Relaxed structures: CaTa2O6

Biaxial strain was applied to CaTa2O6 in the (100) plane. Positive strain is tensile. The atoms and the rest of the lattice relaxed, so that the only stress is the imposed one.

CaTa2O6 (P42/mnm), +0.8% biaxial strain in the (100) plane, relaxed in PBE (VASP):
{"group": "Pnnm", "cell": {"a": 4.87, "b": 4.952, "c": 9.709}, "sites": [["Ca", "2a", 0, 0, 0], ["O", "4g", 0.1788, 0.8295, 0.5], ["O", "8h", 0.2151, 0.7897, 0.1927], ["Ta", "4e", 0, 0, 0.3326]]}

CaTa2O6 (P42/mnm), +1.6% biaxial strain in the (100) plane, relaxed in PBE (VASP):
{"group": "Pnnm", "cell": {"a": 4.828, "b": 4.992, "c": 9.786}, "sites": [["Ca", "2a", 0, 0, 0], ["O", "4g", 0.182, 0.8335, 0.5], ["O", "8h", 0.2173, 0.7917, 0.1931], ["Ta", "4e", 0, 0, 0.3328]]}

CaTa2O6 (P42/mnm), +2.4% biaxial strain in the (100) plane, relaxed in PBE (VASP):
{"group": "Pnnm", "cell": {"a": 4.787, "b": 5.031, "c": 9.863}, "sites": [["Ca", "2a", 0, 0, 0], ["O", "4g", 0.1844, 0.8366, 0.5], ["O", "8h", 0.2191, 0.7931, 0.1936], ["Ta", "4e", 0, 0, 0.3329]]}

CaTa2O6 (P42/mnm), +2.4% biaxial strain in the (100) plane, other dimensions held, relaxed in PBE (VASP):
{"group": "Pnnm", "cell": {"a": 4.913, "b": 5.031, "c": 9.863}, "sites": [["Ca", "2a", 0, 0, 0], ["O", "4g", 0.1763, 0.8322, 0.5], ["O", "8h", 0.216, 0.7886, 0.1951], ["Ta", "4e", 0, 0, 0.3322]]}
